Relaxed structures: Pd5Au2Cu

In Pd5Au2Cu, every Au atom was replaced by Zn, Ag or In. Each began in the structure of Pd5Au2Cu, and the atoms and the lattice relaxed within its symmetry.

Pd5Au2Cu (I4/mmm), relaxed in BEEF-vdW (VASP):
{"group": "I4/mmm", "cell": {"a": 5.627, "c": 8.122}, "sites": [["Au", "4c", 0, 0.5, 0], ["Cu", "2b", 0, 0, 0.5], ["Pd", "2a", 0, 0, 0], ["Pd", "8f", 0.25, 0.25, 0.25]]}

Pd5Au2Cu (I4/mmm), relaxed in HSE06 (our DFT code):
{"group": "I4/mmm", "cell": {"a": 5.489, "c": 8.109}, "sites": [["Au", "4c", 0, 0.5, 0], ["Cu", "2b", 0, 0, 0.5], ["Pd", "2a", 0, 0, 0], ["Pd", "8f", 0.25, 0.25, 0.25]]}

Pd5Au2Cu (I4/mmm), relaxed in HSE12 (our DFT code):
{"group": "I4/mmm", "cell": {"a": 5.482, "c": 8.127}, "sites": [["Au", "4c", 0, 0.5, 0], ["Cu", "2b", 0, 0, 0.5], ["Pd", "2a", 0, 0, 0], ["Pd", "8f", 0.25, 0.25, 0.25]]}

Pd5Au2Cu (I4/mmm), relaxed in WC (SIESTA):
{"group": "I4/mmm", "cell": {"a": 5.477, "c": 7.91}, "sites": [["Au", "4c", 0, 0.5, 0], ["Cu", "2b", 0, 0, 0.5], ["Pd", "2a", 0, 0, 0], ["Pd", "8f", 0.25, 0.25, 0.25]]}

Pd5Zn2Cu (I4/mmm), relaxed in PBEsol (our DFT code):
{"group": "I4/mmm", "cell": {"a": 6.071, "c": 5.998}, "sites": [["Cu", "2b", 0, 0, 0.5], ["Pd", "2a", 0, 0, 0], ["Pd", "8f", 0.25, 0.25, 0.25], ["Zn", "4c", 0, 0.5, 0]]}

Pd5Zn2Cu (I4/mmm), relaxed in BEEF-vdW (VASP):
{"group": "I4/mmm", "cell": {"a": 6.215, "c": 6.202}, "sites": [["Cu", "2b", 0, 0, 0.5], ["Pd", "2a", 0, 0, 0], ["Pd", "8f", 0.25, 0.25, 0.25], ["Zn", "4c", 0, 0.5, 0]]}

Pd5Zn2Cu (I4/mmm), relaxed in r2SCAN+SOC (our DFT code):
{"group": "I4/mmm", "cell": {"a": 6.097, "c": 6.061}, "sites": [["Cu", "2b", 0, 0, 0.5], ["Pd", "2a", 0, 0, 0], ["Pd", "8f", 0.25, 0.25, 0.25], ["Zn", "4c", 0, 0.5, 0]]}

Pd5Zn2Cu (I4/mmm), relaxed in HSE06 (our DFT code):
{"group": "I4/mmm", "cell": {"a": 6.099, "c": 6.141}, "sites": [["Cu", "2b", 0, 0, 0.5], ["Pd", "2a", 0, 0, 0], ["Pd", "8f", 0.25, 0.25, 0.25], ["Zn", "4c", 0, 0.5, 0]]}

Pd5Zn2Cu (I4/mmm), relaxed in HSE12 (our DFT code):
{"group": "I4/mmm", "cell": {"a": 6.086, "c": 6.158}, "sites": [["Cu", "2b", 0, 0, 0.5], ["Pd", "2a", 0, 0, 0], ["Pd", "8f", 0.25, 0.25, 0.25], ["Zn", "4c", 0, 0.5, 0]]}

Pd5Ag2Cu (I4/mmm), relaxed in PBEsol (our DFT code):
{"group": "I4/mmm", "cell": {"a": 5.478, "c": 7.829}, "sites": [["Ag", "4c", 0, 0.5, 0], ["Cu", "2b", 0, 0, 0.5], ["Pd", "2a", 0, 0, 0], ["Pd", "8f", 0.25, 0.25, 0.25]]}

Pd5Ag2Cu (I4/mmm), relaxed in BEEF-vdW (VASP):
{"group": "I4/mmm", "cell": {"a": 5.642, "c": 8.049}, "sites": [["Ag", "4c", 0, 0.5, 0], ["Cu", "2b", 0, 0, 0.5], ["Pd", "2a", 0, 0, 0], ["Pd", "8f", 0.25, 0.25, 0.25]]}

Pd5Ag2Cu (I4/mmm), relaxed in r2SCAN+SOC (our DFT code):
{"group": "I4/mmm", "cell": {"a": 5.527, "c": 7.892}, "sites": [["Ag", "4c", 0, 0.5, 0], ["Cu", "2b", 0, 0, 0.5], ["Pd", "2a", 0, 0, 0], ["Pd", "8f", 0.25, 0.25, 0.25]]}

Pd5Ag2Cu (I4/mmm), relaxed in HSE06 (our DFT code):
{"group": "I4/mmm", "cell": {"a": 5.512, "c": 8.028}, "sites": [["Ag", "4c", 0, 0.5, 0], ["Cu", "2b", 0, 0, 0.5], ["Pd", "2a", 0, 0, 0], ["Pd", "8f", 0.25, 0.25, 0.25]]}

Pd5Ag2Cu (I4/mmm), relaxed in HSE12 (our DFT code):
{"group": "I4/mmm", "cell": {"a": 5.503, "c": 8.053}, "sites": [["Ag", "4c", 0, 0.5, 0], ["Cu", "2b", 0, 0, 0.5], ["Pd", "2a", 0, 0, 0], ["Pd", "8f", 0.25, 0.25, 0.25]]}

Pd5In2Cu (I4/mmm), relaxed in PBEsol (our DFT code):
{"group": "I4/mmm", "cell": {"a": 5.687, "c": 7.584}, "sites": [["Cu", "2b", 0, 0, 0.5], ["In", "4c", 0, 0.5, 0], ["Pd", "2a", 0, 0, 0], ["Pd", "8f", 0.25, 0.25, 0.25]]}

Pd5In2Cu (I4/mmm), relaxed in BEEF-vdW (VASP):
{"group": "I4/mmm", "cell": {"a": 5.847, "c": 7.756}, "sites": [["Cu", "2b", 0, 0, 0.5], ["In", "4c", 0, 0.5, 0], ["Pd", "2a", 0, 0, 0], ["Pd", "8f", 0.25, 0.25, 0.25]]}

Pd5In2Cu (I4/mmm), relaxed in r2SCAN+SOC (our DFT code):
{"group": "I4/mmm", "cell": {"a": 5.736, "c": 7.606}, "sites": [["Cu", "2b", 0, 0, 0.5], ["In", "4c", 0, 0.5, 0], ["Pd", "2a", 0, 0, 0], ["Pd", "8f", 0.25, 0.25, 0.25]]}

Pd5In2Cu (I4/mmm), relaxed in HSE06 (our DFT code):
{"group": "I4/mmm", "cell": {"a": 5.775, "c": 7.554}, "sites": [["Cu", "2b", 0, 0, 0.5], ["In", "4c", 0, 0.5, 0], ["Pd", "2a", 0, 0, 0], ["Pd", "8f", 0.25, 0.25, 0.25]]}

Pd5In2Cu (I4/mmm), relaxed in HSE12 (our DFT code):
{"group": "I4/mmm", "cell": {"a": 5.783, "c": 7.515}, "sites": [["Cu", "2b", 0, 0, 0.5], ["In", "4c", 0, 0.5, 0], ["Pd", "2a", 0, 0, 0], ["Pd", "8f", 0.25, 0.25, 0.25]]}

Pd5In2Cu (I4/mmm), relaxed in WC (SIESTA):
{"group": "I4/mmm", "cell": {"a": 5.704, "c": 7.609}, "sites": [["Cu", "2b", 0, 0, 0.5], ["In", "4c", 0, 0.5, 0], ["Pd", "2a", 0, 0, 0], ["Pd", "8f", 0.25, 0.25, 0.25]]}

Pd5Zn2Cu (I4/mmm), held on the lattice of Pd5Au2Cu, relaxed in r2SCAN (our DFT code):
{"group": "I4/mmm", "cell": {"a": 5.516, "c": 7.984}, "sites": [["Cu", "2b", 0, 0, 0.5], ["Pd", "2a", 0, 0, 0], ["Pd", "8f", 0.25, 0.25, 0.25], ["Zn", "4c", 0, 0.5, 0]]}

Pd5Zn2Cu (I4/mmm), held on the lattice of Pd5Au2Cu, relaxed in PBEsol (our DFT code):
{"group": "I4/mmm", "cell": {"a": 5.474, "c": 7.902}, "sites": [["Cu", "2b", 0, 0, 0.5], ["Pd", "2a", 0, 0, 0], ["Pd", "8f", 0.25, 0.25, 0.25], ["Zn", "4c", 0, 0.5, 0]]}

Pd5Zn2Cu (I4/mmm), held on the lattice of Pd5Au2Cu, relaxed in BEEF-vdW (VASP):
{"group": "I4/mmm", "cell": {"a": 5.627, "c": 8.123}, "sites": [["Cu", "2b", 0, 0, 0.5], ["Pd", "2a", 0, 0, 0], ["Pd", "8f", 0.25, 0.25, 0.25], ["Zn", "4c", 0, 0.5, 0]]}

Pd5Zn2Cu (I4/mmm), held on the lattice of Pd5Au2Cu, relaxed in r2SCAN+SOC (our DFT code):
{"group": "I4/mmm", "cell": {"a": 5.513, "c": 7.967}, "sites": [["Cu", "2b", 0, 0, 0.5], ["Pd", "2a", 0, 0, 0], ["Pd", "8f", 0.25, 0.25, 0.25], ["Zn", "4c", 0, 0.5, 0]]}

Pd5Zn2Cu (I4/mmm), held on the lattice of Pd5Au2Cu, relaxed in HSE06 (our DFT code):
{"group": "I4/mmm", "cell": {"a": 5.489, "c": 8.109}, "sites": [["Cu", "2b", 0, 0, 0.5], ["Pd", "2a", 0, 0, 0], ["Pd", "8f", 0.25, 0.25, 0.25], ["Zn", "4c", 0, 0.5, 0]]}

Pd5Zn2Cu (I4/mmm), held on the lattice of Pd5Au2Cu, relaxed in HSE12 (our DFT code):
{"group": "I4/mmm", "cell": {"a": 5.482, "c": 8.127}, "sites": [["Cu", "2b", 0, 0, 0.5], ["Pd", "2a", 0, 0, 0], ["Pd", "8f", 0.25, 0.25, 0.25], ["Zn", "4c", 0, 0.5, 0]]}
